Relaxed structures: Mg15AgSi8

A second Ag atom was put on Mg sites at different distances from the first, in Ag-doped Mg2Si. All runs used one cell of 24 atoms, in which the atoms and the lattice relaxed.

Mg15AgSi8 (Cm), relaxed in r2SCAN:
{"group": "Cm", "cell": {"a": 13.981, "b": 8.294, "c": 10.61, "beta": 131.13}, "sites": [["Ag", "2a", 0.0991, 0.5, 0.0645], ["Mg", "2a", 0.0206, 0.5, 0.4376], ["Mg", "2a", 0.0262, 0, 0.441], ["Mg", "2a", 0.0815, 0, 0.0585], ["Mg", "2a", 0.2768, 0, 0.8369], ["Mg", "2a", 0.2771, 0.5, 0.8357], ["Mg", "2a", 0.4403, 0.5, 0.6668], ["Mg", "2a", 0.4412, 0, 0.6715], ["Mg", "4b", 0.1638, 0.2554, 0.9402], ["Mg", "4b", 0.2256, 0.2507, 0.5618], ["Mg", "4b", 0.3045, 0.2548, 0.3286], ["Mg", "4b", 0.4767, 0.2394, 0.1641], ["Si", "2a", 0.1816, 0.5, 0.3701], ["Si", "2a", 0.1865, 0, 0.3743], ["Si", "2a", 0.3061, 0, 0.1231], ["Si", "2a", 0.3199, 0.5, 0.1292], ["Si", "4b", 0.0625, 0.2507, 0.6255], ["Si", "4b", 0.4385, 0.2457, 0.8752]]}

Mg15AgSi8 (Cm), relaxed in PBEsol:
{"group": "Cm", "cell": {"a": 13.932, "b": 8.254, "c": 10.59, "beta": 131.1}, "sites": [["Ag", "2a", 0.0982, 0.5, 0.0636], ["Mg", "2a", 0.0216, 0.5, 0.4382], ["Mg", "2a", 0.0268, 0, 0.4427], ["Mg", "2a", 0.0799, 0, 0.0563], ["Mg", "2a", 0.276, 0, 0.8365], ["Mg", "2a", 0.2764, 0.5, 0.8351], ["Mg", "2a", 0.4406, 0.5, 0.667], ["Mg", "2a", 0.4415, 0, 0.6715], ["Mg", "4b", 0.1643, 0.2554, 0.9412], ["Mg", "4b", 0.2256, 0.2509, 0.5609], ["Mg", "4b", 0.3044, 0.2536, 0.328], ["Mg", "4b", 0.4772, 0.2399, 0.1649], ["Si", "2a", 0.1807, 0.5, 0.3667], ["Si", "2a", 0.1846, 0, 0.3714], ["Si", "2a", 0.3067, 0, 0.1253], ["Si", "2a", 0.3205, 0.5, 0.1314], ["Si", "4b", 0.0638, 0.2513, 0.6278], ["Si", "4b", 0.4381, 0.2434, 0.8743]]}

Mg7AgSi4 (P-1), close pair, relaxed in r2SCAN:
{"group": "P-1", "cell": {"a": 8.068, "b": 8.129, "c": 8.963, "alpha": 103.4, "beta": 103.43, "gamma": 118.87}, "sites": [["Ag", "2i", 0.1003, 0.7216, 0.067], ["Mg", "2i", 0.0221, 0.1666, 0.4383], ["Mg", "2i", 0.0572, 0.5238, 0.3216], ["Mg", "2i", 0.2173, 0.1758, 0.1638], ["Mg", "2i", 0.2619, 0.3009, 0.8359], ["Mg", "2i", 0.4129, 0.771, 0.9428], ["Mg", "2i", 0.4462, 0.978, 0.6711], ["Mg", "2i", 0.476, 0.3364, 0.5616], ["Si", "2i", 0.1853, 0.9384, 0.3719], ["Si", "2i", 0.1891, 0.9319, 0.8761], ["Si", "2i", 0.3074, 0.5524, 0.1258], ["Si", "2i", 0.3129, 0.5624, 0.6279]]}

Mg7AgSi4 (P-1), close pair, relaxed in PBEsol:
{"group": "P-1", "cell": {"a": 8.036, "b": 8.09, "c": 8.943, "alpha": 103.28, "beta": 103.52, "gamma": 118.88}, "sites": [["Ag", "2i", 0.0993, 0.7211, 0.0665], ["Mg", "2i", 0.0224, 0.1667, 0.4386], ["Mg", "2i", 0.0556, 0.5229, 0.3217], ["Mg", "2i", 0.2178, 0.1761, 0.1639], ["Mg", "2i", 0.2627, 0.3013, 0.8356], ["Mg", "2i", 0.4143, 0.7713, 0.9446], ["Mg", "2i", 0.446, 0.9773, 0.6716], ["Mg", "2i", 0.4761, 0.3352, 0.5608], ["Si", "2i", 0.1839, 0.9359, 0.3692], ["Si", "2i", 0.1871, 0.9291, 0.8755], ["Si", "2i", 0.3048, 0.551, 0.1262], ["Si", "2i", 0.3145, 0.563, 0.6304]]}

Mg7AgSi4 (Cm), middle pair, relaxed in r2SCAN:
{"group": "Cm", "cell": {"a": 13.936, "b": 8.277, "c": 10.537, "beta": 130.18}, "sites": [["Ag", "2a", 0.1017, 0.5, 0.0632], ["Ag", "2a", 0.3325, 0, 0.907], ["Mg", "2a", 0.0182, 0.5, 0.4332], ["Mg", "2a", 0.0202, 0, 0.4396], ["Mg", "2a", 0.0804, 0, 0.0568], ["Mg", "2a", 0.2767, 0.5, 0.8313], ["Mg", "2a", 0.435, 0.5, 0.6596], ["Mg", "2a", 0.4375, 0, 0.665], ["Mg", "4b", 0.166, 0.2474, 0.9319], ["Mg", "4b", 0.2228, 0.2458, 0.5657], ["Mg", "4b", 0.3, 0.2495, 0.3233], ["Mg", "4b", 0.479, 0.2442, 0.1682], ["Si", "2a", 0.1788, 0, 0.3702], ["Si", "2a", 0.1819, 0.5, 0.3697], ["Si", "2a", 0.3057, 0, 0.1286], ["Si", "2a", 0.3157, 0.5, 0.1229], ["Si", "4b", 0.0506, 0.2552, 0.6146], ["Si", "4b", 0.4394, 0.247, 0.8728]]}

Mg7AgSi4 (Cm), middle pair, relaxed in PBEsol:
{"group": "Cm", "cell": {"a": 13.84, "b": 8.224, "c": 10.537, "beta": 130.28}, "sites": [["Ag", "2a", 0.1005, 0.5, 0.0632], ["Ag", "2a", 0.3214, 0, 0.8967], ["Mg", "2a", 0.0197, 0.5, 0.4344], ["Mg", "2a", 0.0223, 0, 0.4423], ["Mg", "2a", 0.0773, 0, 0.0539], ["Mg", "2a", 0.2749, 0.5, 0.8301], ["Mg", "2a", 0.4367, 0.5, 0.6615], ["Mg", "2a", 0.4387, 0, 0.6667], ["Mg", "4b", 0.1668, 0.2487, 0.9342], ["Mg", "4b", 0.2238, 0.2452, 0.5645], ["Mg", "4b", 0.3002, 0.2497, 0.3228], ["Mg", "4b", 0.4788, 0.2412, 0.1674], ["Si", "2a", 0.1781, 0, 0.3668], ["Si", "2a", 0.182, 0.5, 0.3676], ["Si", "2a", 0.306, 0, 0.1299], ["Si", "2a", 0.3184, 0.5, 0.1264], ["Si", "4b", 0.0543, 0.2552, 0.619], ["Si", "4b", 0.4382, 0.2419, 0.8724]]}

Mg7AgSi4 (Cm), far pair, relaxed in r2SCAN:
{"group": "Cm", "cell": {"a": 14.018, "b": 8.207, "c": 10.603, "beta": 131.33}, "sites": [["Ag", "2a", 0.0942, 0.5, 0.0597], ["Ag", "2a", 0.0943, 0, 0.0598], ["Mg", "2a", 0.0232, 0.5, 0.4397], ["Mg", "2a", 0.0233, 0, 0.4398], ["Mg", "2a", 0.2784, 0.5, 0.8398], ["Mg", "2a", 0.2785, 0, 0.8398], ["Mg", "2a", 0.4402, 0, 0.6697], ["Mg", "2a", 0.4403, 0.5, 0.6698], ["Mg", "4b", 0.1625, 0.25, 0.9406], ["Mg", "4b", 0.2254, 0.25, 0.5624], ["Mg", "4b", 0.3008, 0.25, 0.3244], ["Mg", "4b", 0.4799, 0.25, 0.1647], ["Si", "2a", 0.1808, 0, 0.3678], ["Si", "2a", 0.1808, 0.5, 0.3678], ["Si", "2a", 0.3139, 0, 0.1278], ["Si", "2a", 0.314, 0.5, 0.128], ["Si", "4b", 0.0618, 0.2501, 0.6264], ["Si", "4b", 0.4387, 0.25, 0.8766]]}

Mg7AgSi4 (Cm), far pair, relaxed in PBEsol:
{"group": "Cm", "cell": {"a": 13.94, "b": 8.185, "c": 10.558, "beta": 131.24}, "sites": [["Ag", "2a", 0.2844, 0.5, 0.942], ["Ag", "2a", 0.2845, 0, 0.942], ["Mg", "2a", 0.0206, 0, 0.3296], ["Mg", "2a", 0.0206, 0.5, 0.3296], ["Mg", "2a", 0.1885, 0.5, 0.1595], ["Mg", "2a", 0.1885, 0, 0.1596], ["Mg", "2a", 0.333, 0, 0.5591], ["Mg", "2a", 0.3331, 0.5, 0.5592], ["Mg", "4b", 0.0642, 0.25, 0.8348], ["Mg", "4b", 0.2269, 0.25, 0.6764], ["Mg", "4b", 0.4144, 0.25, 0.4386], ["Mg", "4b", 0.4718, 0.25, 0.0587], ["Si", "2a", 0.0651, 0.5, 0.6358], ["Si", "2a", 0.0651, 0, 0.6358], ["Si", "2a", 0.4342, 0, 0.8704], ["Si", "2a", 0.4343, 0.5, 0.8705], ["Si", "4b", 0.1848, 0.25, 0.3719], ["Si", "4b", 0.312, 0.25, 0.1231]]}
